Trigonal W2VMoC4 from first principles

This crystal was derived from Ti2VMoC4 (R3m; itself made from HfTa2VC4 by substitution) by replacing Ti by W.

Method
We optimised the atoms and lattice with plane-wave r2SCAN in our DFT code, keeping the symmetry. For comparison we relaxed it with the hybrid HSE06 (our DFT code) and PBEsol (our DFT code).

Computing times, on virtual CPUs of a shared AMD EPYC server
Method | k-points | One run
r2SCAN (our DFT code) | 15×15×15 | 2.6 min on 1 CPU
r2SCAN (VASP) | 15×15×15 | not given
PBEsol (our DFT code) | 15×15×15 | 1.7 min on 1 CPU
r2SCAN+SOC (our DFT code) | 15×15×15 | 3.3 min on 4 CPUs
HSE06 (our DFT code) | 12×12×12 | 58 s on 16 CPUs
One run is the wall time to compute the 8-atom cell from scratch, at fixed geometry with those k-points, plus any analysis of its bands, orbitals and charges, which differs between methods.

A machine-learned potential finds that this structure, once disturbed, distorts and gains at least 12 meV per atom. The formation energy's elemental references include diamond-cubic C. HSE06 tends to make a metal's bands too wide and its moments too large, so a GGA is often nearer to measurement. The density of states is a broadened average over interpolated bands, and can be 20% or more from the value at the Fermi level itself.

Structure
The crystal is trigonal (R3m). Its primitive cell in POSCAR format:
W2VMoC4
1.0
-3.0457 0 0
1.5228 -2.6376 0
1.5228 0.8792 9.9988
C W V Mo
4 2 1 1
Direct
0.7479 0.374 0.1219
0.2504 0.1252 0.3756
0.2452 0.6226 0.8678
0.7558 0.8779 0.6336
0.9953 0.9976 0.9929
0.5003 0.7502 0.2505
0.5 0.25 0.75
0.0051 0.5026 0.5077

Properties
Formation energy (eV/atom): r2SCAN gives −0.005, HSE06 gives 0.066, PBEsol gives −0.023
Volume per atom (Å³): r2SCAN gives 10.04, HSE06 gives 9.84, PBEsol gives 9.87
Bulk modulus (GPa): PBEsol gives 363
Density of states at E_F (states/eV per atom): r2SCAN gives 0.55, HSE06 gives 0.48, PBEsol gives 0.55

It has no band gap in r2SCAN, and the states at the Fermi level are mainly W d, V d and Mo d. It has none in HSE06 either.

Stability
At 0 K, PBEsol finds no imaginary vibration at the zone centre, though the machine-learned potential SevenNet-l3i5 finds it unstable, with imaginary vibration at the zone centre (down to 64i cm⁻¹).